Relaxed structures: Ir2CoAl

In Ir2CoAl, one Co atom in 8 was replaced by Fe or Ni. All runs used one cell of 32 atoms, in which the atoms and the lattice relaxed.

Ir2CoAl (P-3m1), spin-polarized, relaxed in PBE (VASP):
{"group": "P-3m1", "cell": {"a": 2.761, "c": 8.258}, "sites": [["Al", "1a", 0, 0, 0], ["Co", "1b", 0, 0, 0.5], ["Ir", "2d", "1/3", "2/3", 0.248]]}

Fe substituting for Co in Ir2CoAl (P-3m1), 1 in 8, spin-polarized, relaxed in PBE (VASP):
{"group": "P-3m1", "cell": {"a": 5.525, "c": 16.53}, "sites": [["Al", "2c", 0, 0, 0.25], ["Al", "6i", 0.0002, 0.5001, 0.2504], ["Co", "1b", 0, 0, 0.5], ["Co", "3e", 0, 0.5, 0], ["Co", "3f", 0, 0.5, 0.5], ["Fe", "1a", 0, 0, 0], ["Ir", "2d", "1/3", "2/3", 0.126], ["Ir", "2d", "1/3", "2/3", 0.6259], ["Ir", "6i", 0.1666, 0.3331, 0.3741], ["Ir", "6i", 0.167, 0.3341, 0.8738]]}

Ni substituting for Co in Ir2CoAl (P-3m1), 1 in 8, spin-polarized, relaxed in PBE (VASP):
{"group": "P-3m1", "cell": {"a": 5.525, "c": 16.5}, "sites": [["Al", "2c", 0, 0, 0.2503], ["Al", "6i", 0.0002, 0.5001, 0.2499], ["Co", "1b", 0, 0, 0.5], ["Co", "3e", 0, 0.5, 0], ["Co", "3f", 0, 0.5, 0.5], ["Ir", "2d", "1/3", "2/3", 0.1262], ["Ir", "2d", "1/3", "2/3", 0.6263], ["Ir", "6i", 0.1663, 0.3326, 0.8739], ["Ir", "6i", 0.1667, 0.3334, 0.374], ["Ni", "1a", 0, 0, 0]]}
